Tetragonal LaFeCoB2 from first principles

The starting structure is a calculated one from the Open Quantum Materials Database.

Method
The geometry is from r2SCAN (our DFT code, 500 eV cutoff) under symmetry constraints. Single-point runs followed with the hybrid HSE06 (our DFT code). Values from PBEsol (our DFT code) and the machine-learned potential MACE-MPA-0 follow a separate relaxation.

Computing times, on virtual CPUs of a shared AMD EPYC server
Method | k-points | One run
r2SCAN (our DFT code) | 11×11×11 | 61 s on 1 CPU
r2SCAN (VASP) | 11×11×11 | not given
PBEsol (our DFT code) | 11×11×11 | 37 s on 1 CPU
r2SCAN+rVV10 (our DFT code) | 11×11×11 | 45 s on 1 CPU
OFR2 (VASP) | 11×11×11 | not given
TM (VASP) | 11×11×11 | not given
HSE06 (our DFT code) | 10×10×10 | 52 s on 6 CPUs
MACE-MPA-0 | n/a | under 1 s on 1 CPU
One run is the wall time to compute the 5-atom cell from scratch, at fixed geometry with those k-points, plus any analysis of its bands, orbitals and charges, which differs between methods.

The properties listed below are for a state with no moment on Co or Fe. HSE06 tends to make a metal's bands too wide and its moments too large, so a GGA is often nearer to measurement. The density of states is a broadened average over interpolated bands, and can be 20% or more from the value at the Fermi level itself.

Properties
Property | Method and value
Formation energy (eV/atom) | r2SCAN gives −0.340, PBEsol gives −0.470, MACE-MPA-0 gives −0.457
Volume per atom (Å³) | r2SCAN gives 13.40, PBEsol gives 13.03, MACE-MPA-0 gives 13.21
Bulk modulus (GPa) | PBEsol gives 142, MACE-MPA-0 gives 115
Density of states at E_F (states/eV per atom) | r2SCAN gives 0.38, HSE06 gives 0.20, PBEsol gives 0.44
Shear modulus (GPa) | PBEsol gives 78, MACE-MPA-0 gives 62
Debye temperature from elasticity (K) | PBEsol gives 470, MACE-MPA-0 gives 420
Highest phonon at Γ (cm⁻¹) | PBEsol gives 634, MACE-MPA-0 gives 556

It has no band gap in r2SCAN, and the states at the Fermi level are mainly Fe d and Co d. It has none in HSE06 either.

Stability
At 0 K, PBEsol finds no imaginary vibration at the zone centre.

Structure
The crystal is tetragonal (I-4m2). Its primitive cell in extended XYZ format, in Å:
5
Lattice="0 -3.6535 0 -3.6535 0 0 1.8267 -1.8267 -5.0176" pbc="T T T"
B -1.827 -1.827 -1.768
B 0 -3.653 -3.25
Fe 0 -1.827 -2.509
Co -1.827 -3.653 -2.509
La 0 0 0